Relaxed structures: MgCdSn2O6

One point defect at a time was put into MgCdSn2O6: Mg-on-Sn antisite (site 1 of 2); Sn vacancy (site 2 of 2); O interstitial. The perfect cell has 40 atoms. Its lattice was held, and the atoms relaxed.

A neutral Mg-on-Sn antisite (site 1 of 2) in MgCdSn2O6 (R3), 40-atom cell, spin-polarized, relaxed in PBE (VASP):
{"group": "R3", "cell": {"a": 10.91, "c": 14.646}, "sites": [["Cd", "3a", 0, 0, 0.3716], ["Cd", "9b", 0.1677, 0.8322, 0.6978], ["Mg", "3a", 0, 0, 0.6496], ["Mg", "3a", 0, 0, 0.855], ["Mg", "9b", 0.0008, 0.4982, 0.6413], ["O", "9b", 0.01, 0.6746, 0.5768], ["O", "9b", 0.0126, 0.1756, 0.5767], ["O", "9b", 0.0326, 0.3546, 0.0843], ["O", "9b", 0.0346, 0.8542, 0.0842], ["O", "9b", 0.1454, 0.6794, 0.0849], ["O", "9b", 0.1499, 0.1383, 0.7518], ["O", "9b", 0.1557, 0.0003, 0.2434], ["O", "9b", 0.1643, 0.483, 0.5789], ["Sn", "3a", 0, 0, 0.1532], ["Sn", "9b", 0.1666, 0.335, 0.1844], ["Sn", "9b", 0.168, 0.8283, 0.4857]]}

A neutral Sn vacancy (site 2 of 2) in MgCdSn2O6 (R3), 40-atom cell, spin-polarized, relaxed in PBE (VASP):
{"group": "R3", "cell": {"a": 10.91, "c": 14.646}, "sites": [["Cd", "3a", 0, 0, 0.3389], ["Cd", "9b", 0.0019, 0.4985, 0.3706], ["Mg", "3a", 0, 0, 0.6416], ["Mg", "9b", 0.0065, 0.5034, 0.6392], ["O", "9b", 0.0008, 0.657, 0.2426], ["O", "9b", 0.0139, 0.1759, 0.5765], ["O", "9b", 0.0292, 0.3524, 0.0883], ["O", "9b", 0.04, 0.8293, 0.0792], ["O", "9b", 0.1494, 0.6826, 0.0831], ["O", "9b", 0.1539, 0.1322, 0.7509], ["O", "9b", 0.1604, 0.4932, 0.9215], ["O", "9b", 0.1701, 0.4889, 0.5785], ["Sn", "3a", 0, 0, 0.8505], ["Sn", "9b", 0.0011, 0.5033, 0.154], ["Sn", "9b", 0.0031, 0.498, 0.8542]]}
